Crystal record: YNi4P2 (P42/mnm)

The starting structure is Materials Project mp-1104054.

Method
VASP relaxed the atoms and the lattice in PBE, with PBE PAW potentials (P, Ni_pv, Y_sv), a 520 eV cutoff, Gaussian smearing of 0.1 eV and 4×4×7 k-points along the computed cell's own vectors. The spins are collinear and spin–orbit coupling is left out, so no moment has an orbital part. An atom's moment is the part within a sphere round it, so the atoms' moments needn't add up to the cell's.

Computing times, on virtual CPUs of a shared Intel Xeon server
Method | k-points | Work | Runs | Total CPU time
PBE (VASP) | 4×4×7 | 1 cell of 14 atoms, relaxed | 5 | 5 h
A total includes any relaxation, mostly from another method's geometry, and further runs for band edges, spin states, other properties or references, whose cells and meshes can differ.

The PBE formation energy is against the pure elements, each relaxed by the same method, and has no fitted corrections. In a test on known compounds, such values lay typically 0.05 eV per atom from measured enthalpies, and over 0.18 in one case of ten. It doesn't show whether the crystal is stable against other compounds.

Results
Property | Method and value
Net spin moment of the 14-atom cell | PBE gives 0.00 μB
Formation energy | PBE gives −0.843 eV/atom
Volume | PBE gives 12.91 Å³ per atom

In PBE the state given has no atom with a moment of 0.1 μB or more, and no gap or one of under 0.1 eV. Its spins started with sizes of 1.5 μB on Ni. The crystal was first relaxed from a start with parallel spins, and two other patterns of signs were then tried at that geometry. Both ended with much the same moments as the first. An order that wasn't tried may lie lower. The relaxation kept the symmetry of the atoms and their starting spins. Any distortions of under 0.02 Å were then averaged out.

Structure
The crystal is tetragonal (P42/mnm). Its 14-atom cell in POSCAR format:
YNi4P2
1.0
7.0785 0 0
0 7.0785 0
0 0 3.608
P Ni Y
4 8 2
Direct
0.7209 0.2791 0.5
0.2791 0.7209 0.5
0.7791 0.7791 0
0.2209 0.2209 0
0.416 0.1637 0.5
0.584 0.8363 0.5
0.084 0.6637 0
0.916 0.3363 0
0.1637 0.416 0.5
0.8363 0.584 0.5
0.6637 0.084 0
0.3363 0.916 0
0 0 0.5
0.5 0.5 0

Spin moments in μB, in the same order of atoms:
PBE: 0.00 0.00 0.00 0.00 0.00 0.00 0.00 0.00 0.00 0.00 0.00 0.00 0.00 0.00